Tetragonal CoZn2B2 from first principles

This crystal was modelled from CoAl2B2 (P4/mbm) by replacing Al by Zn.

How was it computed?
We optimised the atoms and lattice with plane-wave r2SCAN in our DFT code, keeping the symmetry. For comparison we relaxed it with the hybrid HSE06 (our DFT code) and PBEsol (our DFT code).

Computing times, on virtual CPUs of a shared AMD EPYC server
Method | k-points | One run
r2SCAN (our DFT code) | 6×6×10 | 30 s on 1 CPU
r2SCAN (VASP) | 6×6×10 | not given
PBEsol (our DFT code) | 6×6×10 | 28 s on 1 CPU
r2SCAN+rVV10 (our DFT code) | 6×6×10 | 25 s on 1 CPU
OFR2 (VASP) | 6×6×10 | not given
HSE06 (our DFT code) | 6×6×10 | 37 s on 6 CPUs
HSEsol+SOC (our DFT code) | 6×6×10 | 1.9 min on 16 CPUs
One run is the wall time to compute the 10-atom cell from scratch, at fixed geometry with those k-points, plus any analysis of its bands, orbitals and charges, which differs between methods.

The properties listed below are for a state with no moment on Co. HSE06 tends to make a metal's bands too wide and its moments too large, so a GGA is often nearer to measurement. The density of states is a broadened average over interpolated bands, and can be 20% or more from the value at the Fermi level itself.

Where are the atoms?
The crystal is tetragonal (P4/mbm). Its primitive cell in JSON:
{"lattice_angstrom": [[5.3918, 0.0, 0.0], [0.0, 5.3918, 0.0], [0.0, 0.0, 3.3576]], "species": ["B", "B", "B", "B", "Zn", "Zn", "Zn", "Zn", "Co", "Co"], "fractional": [[0.3909, 0.8909, 0.0], [0.6091, 0.1091, 0.0], [0.1091, 0.3909, 0.0], [0.8909, 0.6091, 0.0], [0.1977, 0.6977, 0.5], [0.8023, 0.3023, 0.5], [0.3023, 0.1977, 0.5], [0.6977, 0.8023, 0.5], [0.0, 0.0, 0.0], [0.5, 0.5, 0.0]]}

What does the calculation predict?
Property | r2SCAN | HSE06 | PBEsol
Formation energy (eV/atom) | 0.275 | 0.376 | 0.201
Volume per atom (Å³) | 9.76 | 9.84 | 9.61
Bulk modulus (GPa) | n/a | 172 | 186
Density of states at E_F (states/eV per atom) | 0.46 | 0.28 | 0.52
Shear modulus (GPa) | n/a | 70 | 69

It has no band gap in r2SCAN. It has none in HSE06 or HSEsol+SOC either.

What is known of its stability?
At 0 K, PBEsol finds an imaginary vibration in a supercell of 160 atoms, which may only come from too few k-points, though HSE06 finds no imaginary vibration at the zone centre. In r2SCAN it is unstable against its elements.